Relaxed structures: Na3OCl

In Na3OCl, one Cl atom in 8 was replaced by S or Se. All runs used one cell of 40 atoms, in which the atoms and the lattice relaxed.

S substituting for Cl in Na3OCl (Pm-3m), 1 in 8, spin-polarized, relaxed in PBEsol (VASP):
{"group": "Pm-3m", "cell": {"a": 8.958}, "sites": [["Cl", "1b", 0.5, 0.5, 0.5], ["Cl", "3c", 0, 0.5, 0.5], ["Cl", "3d", 0, 0, 0.5], ["Na", "12i", 0, 0.2423, 0.2423], ["Na", "12j", 0.248, 0.248, 0.5], ["O", "8g", 0.2507, 0.2507, 0.2507], ["S", "1a", 0, 0, 0]]}

Se substituting for Cl in Na3OCl (Pm-3m), 1 in 8, spin-polarized, relaxed in PBEsol (VASP):
{"group": "Pm-3m", "cell": {"a": 8.98}, "sites": [["Cl", "1b", 0.5, 0.5, 0.5], ["Cl", "3c", 0, 0.5, 0.5], ["Cl", "3d", 0, 0, 0.5], ["Na", "12i", 0, 0.2452, 0.2452], ["Na", "12j", 0.2486, 0.2486, 0.5], ["O", "8g", 0.2512, 0.2512, 0.2512], ["Se", "1a", 0, 0, 0]]}
